Relaxed structures: Ge2BiSbSe5

A uniaxial stress strained Ge2BiSbSe5 along [100]. Positive strain is tensile. Indices refer to the conventional cell of the ordered crystal (Cm). The atoms and the rest of the lattice relaxed, so that the only stress is the imposed one.

Ge2BiSbSe5 (Cm), relaxed in HSE06:
{"group": "Cm", "cell": {"a": 12.89, "b": 5.737, "c": 9.107, "beta": 132.64}, "sites": [["Bi", "2a", 0.1762, 0.5, 0.783], ["Ge", "2a", 0.0712, 0, 0.3449], ["Ge", "2a", 0.4881, 0, 0.9709], ["Sb", "2a", 0.3175, 0, 0.2111], ["Se", "2a", 0.0089, 0, 0.0212], ["Se", "2a", 0.0885, 0.5, 0.3923], ["Se", "2a", 0.2314, 0, 0.8419], ["Se", "2a", 0.3108, 0.5, 0.2073], ["Se", "2a", 0.4074, 0, 0.6274]]}

Ge2BiSbSe5 (Cm), -1% uniaxial strain along [100], relaxed in r2SCAN:
{"group": "Cm", "cell": {"a": 12.729, "b": 5.751, "c": 9.044, "beta": 131.83}, "sites": [["Bi", "2a", 0.1764, 0.5, 0.7786], ["Ge", "2a", 0.0704, 0, 0.346], ["Ge", "2a", 0.4855, 0, 0.9684], ["Sb", "2a", 0.3152, 0, 0.2141], ["Se", "2a", 0.0116, 0, 0.0216], ["Se", "2a", 0.0923, 0.5, 0.393], ["Se", "2a", 0.2303, 0, 0.8418], ["Se", "2a", 0.3121, 0.5, 0.2105], ["Se", "2a", 0.4061, 0, 0.6259]]}

Ge2BiSbSe5 (Cm), -1% uniaxial strain along [100], relaxed in PBEsol:
{"group": "Cm", "cell": {"a": 12.543, "b": 5.688, "c": 8.904, "beta": 133.21}, "sites": [["Bi", "2a", 0.1813, 0.5, 0.786], ["Ge", "2a", 0.085, 0, 0.3648], ["Ge", "2a", 0.4881, 0, 0.9769], ["Sb", "2a", 0.314, 0, 0.2165], ["Se", "2a", 0.009, 0, 0.0163], ["Se", "2a", 0.099, 0.5, 0.3921], ["Se", "2a", 0.2196, 0, 0.823], ["Se", "2a", 0.3095, 0.5, 0.2147], ["Se", "2a", 0.3945, 0, 0.6097]]}

Ge2BiSbSe5 (Cm), -1% uniaxial strain along [100], relaxed in HSE06:
{"group": "Cm", "cell": {"a": 12.761, "b": 5.736, "c": 9.054, "beta": 132.06}, "sites": [["Bi", "2a", 0.176, 0.5, 0.7803], ["Ge", "2a", 0.0709, 0, 0.3455], ["Ge", "2a", 0.4882, 0, 0.972], ["Sb", "2a", 0.3163, 0, 0.2118], ["Se", "2a", 0.0105, 0, 0.0216], ["Se", "2a", 0.0896, 0.5, 0.3916], ["Se", "2a", 0.2308, 0, 0.8425], ["Se", "2a", 0.3104, 0.5, 0.2072], ["Se", "2a", 0.4072, 0, 0.6275]]}

Ge2BiSbSe5 (Cm), -0.5% uniaxial strain along [100], relaxed in r2SCAN:
{"group": "Cm", "cell": {"a": 12.793, "b": 5.751, "c": 9.067, "beta": 132.12}, "sites": [["Bi", "2a", 0.1763, 0.5, 0.7797], ["Ge", "2a", 0.0706, 0, 0.3458], ["Ge", "2a", 0.4854, 0, 0.9681], ["Sb", "2a", 0.3157, 0, 0.2139], ["Se", "2a", 0.0111, 0, 0.0214], ["Se", "2a", 0.0916, 0.5, 0.3933], ["Se", "2a", 0.2306, 0, 0.8414], ["Se", "2a", 0.3124, 0.5, 0.2107], ["Se", "2a", 0.4062, 0, 0.6256]]}

Ge2BiSbSe5 (Cm), -0.5% uniaxial strain along [100], relaxed in PBEsol:
{"group": "Cm", "cell": {"a": 12.606, "b": 5.686, "c": 8.928, "beta": 133.51}, "sites": [["Bi", "2a", 0.1813, 0.5, 0.7867], ["Ge", "2a", 0.0855, 0, 0.365], ["Ge", "2a", 0.4882, 0, 0.977], ["Sb", "2a", 0.3139, 0, 0.2161], ["Se", "2a", 0.0086, 0, 0.0161], ["Se", "2a", 0.0981, 0.5, 0.3922], ["Se", "2a", 0.2201, 0, 0.8225], ["Se", "2a", 0.3099, 0.5, 0.215], ["Se", "2a", 0.3945, 0, 0.6093]]}

Ge2BiSbSe5 (Cm), -0.5% uniaxial strain along [100], relaxed in HSE06:
{"group": "Cm", "cell": {"a": 12.825, "b": 5.736, "c": 9.078, "beta": 132.34}, "sites": [["Bi", "2a", 0.176, 0.5, 0.7815], ["Ge", "2a", 0.071, 0, 0.3452], ["Ge", "2a", 0.4882, 0, 0.9718], ["Sb", "2a", 0.3168, 0, 0.2116], ["Se", "2a", 0.0097, 0, 0.0214], ["Se", "2a", 0.0889, 0.5, 0.3919], ["Se", "2a", 0.2311, 0, 0.8421], ["Se", "2a", 0.3108, 0.5, 0.2073], ["Se", "2a", 0.4074, 0, 0.6273]]}

Ge2BiSbSe5 (Cm), +0.5% uniaxial strain along [100], relaxed in r2SCAN:
{"group": "Cm", "cell": {"a": 12.921, "b": 5.75, "c": 9.114, "beta": 132.66}, "sites": [["Bi", "2a", 0.1763, 0.5, 0.7818], ["Ge", "2a", 0.0707, 0, 0.3454], ["Ge", "2a", 0.4852, 0, 0.9673], ["Sb", "2a", 0.3167, 0, 0.2134], ["Se", "2a", 0.0099, 0, 0.0212], ["Se", "2a", 0.0902, 0.5, 0.3937], ["Se", "2a", 0.2314, 0, 0.8408], ["Se", "2a", 0.3131, 0.5, 0.2112], ["Se", "2a", 0.4065, 0, 0.6252]]}

Ge2BiSbSe5 (Cm), +0.5% uniaxial strain along [100], relaxed in PBEsol:
{"group": "Cm", "cell": {"a": 12.733, "b": 5.683, "c": 8.976, "beta": 134.1}, "sites": [["Bi", "2a", 0.1813, 0.5, 0.7882], ["Ge", "2a", 0.0864, 0, 0.3655], ["Ge", "2a", 0.4884, 0, 0.977], ["Sb", "2a", 0.3137, 0, 0.2154], ["Se", "2a", 0.0077, 0, 0.0158], ["Se", "2a", 0.0964, 0.5, 0.3923], ["Se", "2a", 0.2209, 0, 0.8216], ["Se", "2a", 0.3106, 0.5, 0.2156], ["Se", "2a", 0.3945, 0, 0.6085]]}

Ge2BiSbSe5 (Cm), +0.5% uniaxial strain along [100], relaxed in HSE06:
{"group": "Cm", "cell": {"a": 12.953, "b": 5.737, "c": 9.131, "beta": 132.89}, "sites": [["Bi", "2a", 0.1762, 0.5, 0.784], ["Ge", "2a", 0.0711, 0, 0.3446], ["Ge", "2a", 0.4881, 0, 0.9706], ["Sb", "2a", 0.3179, 0, 0.2106], ["Se", "2a", 0.0081, 0, 0.021], ["Se", "2a", 0.0879, 0.5, 0.3926], ["Se", "2a", 0.2318, 0, 0.8417], ["Se", "2a", 0.3111, 0.5, 0.2074], ["Se", "2a", 0.4077, 0, 0.6275]]}

Ge2BiSbSe5 (Cm), +1% uniaxial strain along [100], relaxed in r2SCAN:
{"group": "Cm", "cell": {"a": 12.985, "b": 5.749, "c": 9.137, "beta": 132.91}, "sites": [["Bi", "2a", 0.1764, 0.5, 0.7829], ["Ge", "2a", 0.0708, 0, 0.3452], ["Ge", "2a", 0.4852, 0, 0.9671], ["Sb", "2a", 0.3172, 0, 0.2132], ["Se", "2a", 0.0092, 0, 0.021], ["Se", "2a", 0.0894, 0.5, 0.3938], ["Se", "2a", 0.2317, 0, 0.8404], ["Se", "2a", 0.3133, 0.5, 0.2113], ["Se", "2a", 0.4068, 0, 0.6252]]}

Ge2BiSbSe5 (Cm), +1% uniaxial strain along [100], relaxed in PBEsol:
{"group": "Cm", "cell": {"a": 12.796, "b": 5.682, "c": 9.001, "beta": 134.39}, "sites": [["Bi", "2a", 0.1813, 0.5, 0.789], ["Ge", "2a", 0.0869, 0, 0.3657], ["Ge", "2a", 0.4885, 0, 0.977], ["Sb", "2a", 0.3137, 0, 0.215], ["Se", "2a", 0.0073, 0, 0.0157], ["Se", "2a", 0.0956, 0.5, 0.3924], ["Se", "2a", 0.2214, 0, 0.8212], ["Se", "2a", 0.3109, 0.5, 0.2159], ["Se", "2a", 0.3945, 0, 0.6081]]}

Ge2BiSbSe5 (Cm), +1% uniaxial strain along [100], relaxed in HSE06:
{"group": "Cm", "cell": {"a": 13.018, "b": 5.737, "c": 9.157, "beta": 133.14}, "sites": [["Bi", "2a", 0.1763, 0.5, 0.7849], ["Ge", "2a", 0.0711, 0, 0.3444], ["Ge", "2a", 0.4881, 0, 0.9703], ["Sb", "2a", 0.3183, 0, 0.2102], ["Se", "2a", 0.0074, 0, 0.0209], ["Se", "2a", 0.0873, 0.5, 0.3929], ["Se", "2a", 0.2322, 0, 0.8414], ["Se", "2a", 0.3113, 0.5, 0.2076], ["Se", "2a", 0.4079, 0, 0.6276]]}

Ge2BiSbSe5 (Cm), +1% uniaxial strain along [100], other dimensions held, relaxed in r2SCAN:
{"group": "Cm", "cell": {"a": 12.986, "b": 5.75, "c": 9.133, "beta": 132.7}, "sites": [["Bi", "2a", 0.1761, 0.5, 0.7823], ["Ge", "2a", 0.0696, 0, 0.3441], ["Ge", "2a", 0.4852, 0, 0.9672], ["Sb", "2a", 0.317, 0, 0.2134], ["Se", "2a", 0.0097, 0, 0.0214], ["Se", "2a", 0.0887, 0.5, 0.3932], ["Se", "2a", 0.2327, 0, 0.8416], ["Se", "2a", 0.3132, 0.5, 0.2107], ["Se", "2a", 0.4078, 0, 0.6262]]}

Ge2BiSbSe5 (Cm), +1% uniaxial strain along [100], other dimensions held, relaxed in PBEsol:
{"group": "Cm", "cell": {"a": 12.796, "b": 5.685, "c": 8.994, "beta": 134.09}, "sites": [["Bi", "2a", 0.1804, 0.5, 0.7876], ["Ge", "2a", 0.0851, 0, 0.3641], ["Ge", "2a", 0.4882, 0, 0.9769], ["Sb", "2a", 0.3135, 0, 0.2155], ["Se", "2a", 0.0082, 0, 0.0165], ["Se", "2a", 0.0947, 0.5, 0.3916], ["Se", "2a", 0.2229, 0, 0.823], ["Se", "2a", 0.3113, 0.5, 0.2155], ["Se", "2a", 0.3957, 0, 0.6093]]}

Ge2BiSbSe5 (Cm), +1% uniaxial strain along [100], other dimensions held, relaxed in HSE06:
{"group": "Cm", "cell": {"a": 13.018, "b": 5.737, "c": 9.152, "beta": 132.97}, "sites": [["Bi", "2a", 0.1759, 0.5, 0.7843], ["Ge", "2a", 0.0702, 0, 0.3437], ["Ge", "2a", 0.4882, 0, 0.9705], ["Sb", "2a", 0.3183, 0, 0.2105], ["Se", "2a", 0.0077, 0, 0.0211], ["Se", "2a", 0.0866, 0.5, 0.3923], ["Se", "2a", 0.2331, 0, 0.8425], ["Se", "2a", 0.3113, 0.5, 0.2071], ["Se", "2a", 0.4087, 0, 0.628]]}
